Relaxed structures: CaZrO3

Biaxial strain was applied to CaZrO3 in the (010) plane. Positive strain is tensile. Indices refer to the conventional cell of the ordered crystal (Cm). The atoms and the rest of the lattice relaxed, so that the only stress is the imposed one.

CaZrO3 (Cm), -0.8% biaxial strain in the (010) plane, relaxed in r2SCAN (VASP):
{"group": "Cm", "cell": {"a": 13.977, "b": 3.382, "c": 8.387, "beta": 100.71}, "sites": [["Ca", "2a", 0.1345, 0.5, 0.4837], ["Ca", "2a", 0.1864, 0.5, 0.1345], ["Ca", "2a", 0.3073, 0, 0.8659], ["O", "2a", 0.0281, 0.5, 0.6788], ["O", "2a", 0.1077, 0, 0.2677], ["O", "2a", 0.1622, 0, 0.9412], ["O", "2a", 0.232, 0, 0.5912], ["O", "2a", 0.3215, 0.5, 0.3771], ["O", "2a", 0.3356, 0.5, 0.0456], ["O", "2a", 0.3817, 0.5, 0.7043], ["O", "2a", 0.4637, 0, 0.3461], ["O", "2a", 0.4944, 0, 0.9973], ["Zr", "2a", 0.0262, 0, 0.8338], ["Zr", "2a", 0.3616, 0, 0.5252], ["Zr", "2a", 0.4571, 0.5, 0.2076]]}

CaZrO3 (Cm), -0.8% biaxial strain in the (010) plane, relaxed in PBE (VASP):
{"group": "Cm", "cell": {"a": 14.168, "b": 3.38, "c": 8.448, "beta": 100.82}, "sites": [["Ca", "2a", 0.1349, 0.5, 0.4838], ["Ca", "2a", 0.1872, 0.5, 0.1337], ["Ca", "2a", 0.3082, 0, 0.8686], ["O", "2a", 0.0315, 0.5, 0.6794], ["O", "2a", 0.1087, 0, 0.2681], ["O", "2a", 0.1626, 0, 0.9413], ["O", "2a", 0.231, 0, 0.5955], ["O", "2a", 0.3141, 0.5, 0.3812], ["O", "2a", 0.3365, 0.5, 0.048], ["O", "2a", 0.3833, 0.5, 0.7044], ["O", "2a", 0.4609, 0, 0.3422], ["O", "2a", 0.4954, 0, 0.9975], ["Zr", "2a", 0.0281, 0, 0.8299], ["Zr", "2a", 0.3571, 0, 0.5237], ["Zr", "2a", 0.4604, 0.5, 0.2027]]}

CaZrO3 (Cm), -1.6% biaxial strain in the (010) plane, relaxed in r2SCAN (VASP):
{"group": "Cm", "cell": {"a": 13.864, "b": 3.405, "c": 8.32, "beta": 100.71}, "sites": [["Ca", "2a", 0.1348, 0.5, 0.4846], ["Ca", "2a", 0.1857, 0.5, 0.1344], ["Ca", "2a", 0.3073, 0, 0.8655], ["O", "2a", 0.0272, 0.5, 0.679], ["O", "2a", 0.1075, 0, 0.2682], ["O", "2a", 0.1624, 0, 0.9416], ["O", "2a", 0.232, 0, 0.5901], ["O", "2a", 0.3239, 0.5, 0.3747], ["O", "2a", 0.3352, 0.5, 0.0434], ["O", "2a", 0.381, 0.5, 0.7031], ["O", "2a", 0.4645, 0, 0.3471], ["O", "2a", 0.4942, 0, 0.9977], ["Zr", "2a", 0.0253, 0, 0.8354], ["Zr", "2a", 0.3632, 0, 0.5253], ["Zr", "2a", 0.4558, 0.5, 0.2099]]}

CaZrO3 (Cm), -1.6% biaxial strain in the (010) plane, relaxed in PBE (VASP):
{"group": "Cm", "cell": {"a": 14.054, "b": 3.411, "c": 8.379, "beta": 100.82}, "sites": [["Ca", "2a", 0.1346, 0.5, 0.4856], ["Ca", "2a", 0.1855, 0.5, 0.1332], ["Ca", "2a", 0.3072, 0, 0.8668], ["O", "2a", 0.0281, 0.5, 0.6793], ["O", "2a", 0.107, 0, 0.2676], ["O", "2a", 0.1621, 0, 0.9403], ["O", "2a", 0.2324, 0, 0.5897], ["O", "2a", 0.3234, 0.5, 0.3759], ["O", "2a", 0.3356, 0.5, 0.0448], ["O", "2a", 0.3817, 0.5, 0.7038], ["O", "2a", 0.4641, 0, 0.3466], ["O", "2a", 0.4943, 0, 0.9969], ["Zr", "2a", 0.0254, 0, 0.8348], ["Zr", "2a", 0.3622, 0, 0.5251], ["Zr", "2a", 0.4565, 0.5, 0.2095]]}

CaZrO3 (Cm), -2.4% biaxial strain in the (010) plane, relaxed in r2SCAN (VASP):
{"group": "Cm", "cell": {"a": 13.751, "b": 3.428, "c": 8.252, "beta": 100.71}, "sites": [["Ca", "2a", 0.1352, 0.5, 0.4853], ["Ca", "2a", 0.1853, 0.5, 0.1343], ["Ca", "2a", 0.3077, 0, 0.8655], ["O", "2a", 0.0267, 0.5, 0.6791], ["O", "2a", 0.1078, 0, 0.2687], ["O", "2a", 0.1627, 0, 0.9423], ["O", "2a", 0.2316, 0, 0.5901], ["O", "2a", 0.3247, 0.5, 0.3732], ["O", "2a", 0.335, 0.5, 0.0413], ["O", "2a", 0.3804, 0.5, 0.7019], ["O", "2a", 0.4648, 0, 0.3473], ["O", "2a", 0.4943, 0, 0.9984], ["Zr", "2a", 0.0249, 0, 0.8363], ["Zr", "2a", 0.3639, 0, 0.5251], ["Zr", "2a", 0.4552, 0.5, 0.2112]]}

CaZrO3 (Cm), -2.4% biaxial strain in the (010) plane, relaxed in PBE (VASP):
{"group": "Cm", "cell": {"a": 13.939, "b": 3.434, "c": 8.311, "beta": 100.82}, "sites": [["Ca", "2a", 0.1349, 0.5, 0.4866], ["Ca", "2a", 0.1851, 0.5, 0.1332], ["Ca", "2a", 0.3072, 0, 0.8664], ["O", "2a", 0.0271, 0.5, 0.6794], ["O", "2a", 0.1071, 0, 0.268], ["O", "2a", 0.1623, 0, 0.9407], ["O", "2a", 0.2323, 0, 0.5889], ["O", "2a", 0.3252, 0.5, 0.3739], ["O", "2a", 0.3352, 0.5, 0.0426], ["O", "2a", 0.381, 0.5, 0.7027], ["O", "2a", 0.4648, 0, 0.3473], ["O", "2a", 0.4942, 0, 0.9975], ["Zr", "2a", 0.0246, 0, 0.8364], ["Zr", "2a", 0.3636, 0, 0.5251], ["Zr", "2a", 0.4554, 0.5, 0.2113]]}

CaZrO3 (Cm), -2.4% biaxial strain in the (010) plane, other dimensions held, relaxed in r2SCAN (VASP):
{"group": "Cm", "cell": {"a": 13.751, "b": 3.354, "c": 8.252, "beta": 100.71}, "sites": [["Ca", "2a", 0.1344, 0.5, 0.4836], ["Ca", "2a", 0.1872, 0.5, 0.1361], ["Ca", "2a", 0.3072, 0, 0.8645], ["O", "2a", 0.0279, 0.5, 0.6781], ["O", "2a", 0.1092, 0, 0.2684], ["O", "2a", 0.1632, 0, 0.9424], ["O", "2a", 0.2305, 0, 0.5926], ["O", "2a", 0.3206, 0.5, 0.3734], ["O", "2a", 0.3348, 0.5, 0.0429], ["O", "2a", 0.3806, 0.5, 0.7033], ["O", "2a", 0.4647, 0, 0.3483], ["O", "2a", 0.4943, 0, 0.0004], ["Zr", "2a", 0.0264, 0, 0.8345], ["Zr", "2a", 0.3619, 0, 0.5245], ["Zr", "2a", 0.4571, 0.5, 0.207]]}

CaZrO3 (Cm), -2.4% biaxial strain in the (010) plane, other dimensions held, relaxed in PBE (VASP):
{"group": "Cm", "cell": {"a": 13.939, "b": 3.358, "c": 8.311, "beta": 100.82}, "sites": [["Ca", "2a", 0.1343, 0.5, 0.4845], ["Ca", "2a", 0.1874, 0.5, 0.1354], ["Ca", "2a", 0.307, 0, 0.8656], ["O", "2a", 0.0288, 0.5, 0.6785], ["O", "2a", 0.1089, 0, 0.2679], ["O", "2a", 0.163, 0, 0.9412], ["O", "2a", 0.2308, 0, 0.5925], ["O", "2a", 0.3194, 0.5, 0.3745], ["O", "2a", 0.3353, 0.5, 0.0445], ["O", "2a", 0.3813, 0.5, 0.7039], ["O", "2a", 0.4641, 0, 0.3477], ["O", "2a", 0.4944, 0, 0.9998], ["Zr", "2a", 0.0265, 0, 0.8339], ["Zr", "2a", 0.3607, 0, 0.5241], ["Zr", "2a", 0.4581, 0.5, 0.2061]]}
